TiAuB (Cmcm)

This crystal was built from TiCuB (Cmcm) by replacing Cu by Au.

Method
We optimised the atoms and lattice with plane-wave r2SCAN, keeping the symmetry. For comparison we relaxed it with the hybrid HSE06, PBEsol and the machine-learned potential PET-OMAD-S.

Computing times, on virtual CPUs of a shared AMD EPYC server
Method | k-points | One run
r2SCAN | 13×12×12 | 78 s on 1 CPU
PBEsol | 13×12×12 | 59 s on 1 CPU
r2SCAN+SOC | 13×12×12 | 1.8 min on 2 CPUs
HSE06 | 11×10×10 | 44 s on 8 CPUs
PET-OMAD-S | n/a | under 1 s on 1 CPU
One run is the wall time to compute the 6-atom cell from scratch, at fixed geometry with those k-points, plus any analysis of its bands, orbitals and charges, which differs between methods.

HSE06 tends to make a metal's bands too wide and its moments too large, so a GGA is often nearer to measurement. The density of states is a broadened average over interpolated bands, and can be 20% or more from the value at the Fermi level itself.

Structure
The crystal is orthorhombic (Cmcm). Its primitive cell in POSCAR format:
TiAuB
1.0
0 0 -3.092
0.7997 -3.2657 0
-6.6623 -3.3622 0
B Ti Au
2 2 2
Direct
0.75 0.529 0.942
0.25 0.471 0.058
0.75 0.918 0.164
0.25 0.082 0.836
0.75 0.6922 0.6156
0.25 0.3078 0.3844

Stability
At 0 K, r2SCAN finds no imaginary vibration at the zone centre.

Properties
Property | r2SCAN | HSE06 | PBEsol | PET-OMAD-S
Formation energy (eV/atom) | −0.725 | −0.732 | −0.743 | −0.740
Volume per atom (Å³) | 12.60 | 12.50 | 12.34 | 12.31
Bulk modulus (GPa) | n/a | n/a | 208 | 190
Density of states at E_F (states/eV per atom) | 0.35 | 0.27 | 0.36 | n/a
Shear modulus (GPa) | n/a | n/a | 121 | 106
Debye temperature from elasticity (K) | n/a | n/a | 466 | 435
Highest phonon at Γ (cm⁻¹) | 838 | 846 | 838 | 803

It has no band gap in r2SCAN, and the states at the Fermi level are mainly Ti d. It has none in HSE06 either.